Relaxed structures: Hf2Ru

Superlattices of Hf2Ru and Sc2Ru were built with (110) interfaces. Each has n planes of Hf and then n of Sc, and n was varied. Each stands free: its atoms and lattice relaxed, so the two kinds of layer share one in-plane lattice. The two pure crystals are given unstrained, in the same structure.

Hf2Ru (P4/mmm), relaxed in r2SCAN (VASP):
{"group": "P4/mmm", "cell": {"a": 3.228, "c": 10.637}, "sites": [["Hf", "1a", 0, 0, 0], ["Hf", "1d", 0.5, 0.5, 0.5], ["Hf", "2g", 0, 0, 0.3026], ["Ru", "2h", 0.5, 0.5, 0.151]]}

HfScRu (Pmmm), 1 + 1 superlattice, relaxed in PBEsol (VASP):
{"group": "Pmmm", "cell": {"a": 4.523, "b": 4.541, "c": 10.596}, "sites": [["Hf", "1f", 0.5, 0.5, 0], ["Hf", "1g", 0, 0.5, 0.5], ["Hf", "2t", 0.5, 0.5, 0.2958], ["Ru", "2r", 0, 0.5, 0.1524], ["Ru", "2s", 0.5, 0, 0.1521], ["Sc", "1a", 0, 0, 0], ["Sc", "1d", 0.5, 0, 0.5], ["Sc", "2q", 0, 0, 0.2959]]}

HfScRu (Pmma), 2 + 2 superlattice, relaxed in PBEsol (VASP):
{"group": "Pmma", "cell": {"a": 4.541, "b": 10.624, "c": 9.091}, "sites": [["Hf", "2e", 0.25, 0, 0.6287], ["Hf", "2f", 0.25, 0.5, 0.3864], ["Hf", "4k", 0.25, 0.2983, 0.6236], ["Ru", "4k", 0.25, 0.1512, 0.3797], ["Ru", "4k", 0.25, 0.1536, 0.8696], ["Sc", "2e", 0.25, 0, 0.1215], ["Sc", "2f", 0.25, 0.5, 0.865], ["Sc", "4k", 0.25, 0.2913, 0.127]]}

Sc2Ru (P4/mmm), relaxed in PBEsol (VASP):
{"group": "P4/mmm", "cell": {"a": 3.198, "c": 11.011}, "sites": [["Ru", "2h", 0.5, 0.5, 0.1484], ["Sc", "1a", 0, 0, 0], ["Sc", "1d", 0.5, 0.5, 0.5], ["Sc", "2g", 0, 0, 0.2791]]}
